Relaxed structures: HfN

In HfN, one Hf atom in 16 was replaced by V, Mo or Ta. All runs used one cell of 32 atoms, in which the atoms and the lattice relaxed.

V substituting for Hf in HfN (Fm-3m), 1 in 16, relaxed in LDA (Quantum ESPRESSO):
{"group": "Im-3m", "cell": {"a": 8.894}, "sites": [["Hf", "6b", 0, 0, 0.5], ["Hf", "24h", 0, 0.2479, 0.2479], ["N", "8c", 0.25, 0.25, 0.25], ["N", "12d", 0, 0.25, 0.5], ["N", "12e", 0, 0, 0.2483], ["V", "2a", 0, 0, 0]]}

Mo substituting for Hf in HfN (Fm-3m), 1 in 16, relaxed in LDA (Quantum ESPRESSO):
{"group": "Im-3m", "cell": {"a": 8.909}, "sites": [["Hf", "6b", 0, 0, 0.5], ["Hf", "24h", 0, 0.2487, 0.2487], ["Mo", "2a", 0, 0, 0], ["N", "8c", 0.25, 0.25, 0.25], ["N", "12d", 0, 0.25, 0.5], ["N", "12e", 0, 0, 0.2528]]}

Ta substituting for Hf in HfN (Fm-3m), 1 in 16, relaxed in LDA (Quantum ESPRESSO):
{"group": "Im-3m", "cell": {"a": 8.917}, "sites": [["Hf", "6b", 0, 0, 0.5], ["Hf", "24h", 0, 0.2489, 0.2489], ["N", "8c", 0.25, 0.25, 0.25], ["N", "12d", 0, 0.25, 0.5], ["N", "12e", 0, 0, 0.2505], ["Ta", "2a", 0, 0, 0]]}
